Relaxed structures: TiSi2O6

In TiSi2O6, one Ti atom in 4 was replaced by Nb, Yb or Ta. All runs used one cell of 36 atoms, in which the atoms and the lattice relaxed.

Nb substituting for Ti in TiSi2O6 (C222), 1 in 4, spin-polarized, relaxed in PBEsol:
{"group": "F222", "cell": {"a": 10.152, "b": 11.802, "c": 19.09}, "sites": [["Nb", "4d", 0.25, 0.25, 0.75], ["O", "8g", 0, 0, 0.1388], ["O", "8g", 0, 0, 0.3601], ["O", "16k", 0.0839, 0.1744, 0.4383], ["O", "16k", 0.1097, 0.1477, 0.9501], ["O", "16k", 0.1475, 0.1611, 0.3042], ["O", "16k", 0.1763, 0.1462, 0.815], ["O", "16k", 0.249, 0.0206, 0.101], ["Si", "16k", 0.1197, 0.0878, 0.3751], ["Si", "16k", 0.1329, 0.0689, 0.8813], ["Ti", "4c", 0.25, 0.25, 0.25], ["Ti", "8f", 0, 0.2367, 0]]}

Yb substituting for Ti in TiSi2O6 (C222), 1 in 4, spin-polarized, relaxed in PBEsol:
{"group": "F222", "cell": {"a": 10.245, "b": 11.77, "c": 19.305}, "sites": [["O", "8g", 0, 0, 0.1215], ["O", "8g", 0, 0, 0.3542], ["O", "16k", 0.0789, 0.1693, 0.4364], ["O", "16k", 0.1167, 0.1535, 0.956], ["O", "16k", 0.1523, 0.1601, 0.305], ["O", "16k", 0.153, 0.1482, 0.8184], ["O", "16k", 0.2447, 0.0117, 0.3988], ["Si", "16k", 0.1195, 0.0846, 0.3736], ["Si", "16k", 0.1323, 0.0733, 0.8873], ["Ti", "4c", 0.25, 0.25, 0.25], ["Ti", "8f", 0, 0.2431, 0], ["Yb", "4d", 0.25, 0.25, 0.75]]}

Ta substituting for Ti in TiSi2O6 (C222), 1 in 4, spin-polarized, relaxed in PBEsol:
{"group": "F222", "cell": {"a": 10.098, "b": 11.811, "c": 19.093}, "sites": [["O", "8g", 0, 0, 0.1413], ["O", "8g", 0, 0, 0.3617], ["O", "16k", 0.0826, 0.1773, 0.4379], ["O", "16k", 0.11, 0.1447, 0.9499], ["O", "16k", 0.1459, 0.1615, 0.3039], ["O", "16k", 0.1848, 0.1437, 0.816], ["O", "16k", 0.2476, 0.0253, 0.1001], ["Si", "16k", 0.1189, 0.0897, 0.3754], ["Si", "16k", 0.1343, 0.0665, 0.881], ["Ta", "4d", 0.25, 0.25, 0.75], ["Ti", "4c", 0.25, 0.25, 0.25], ["Ti", "8f", 0, 0.2335, 0]]}
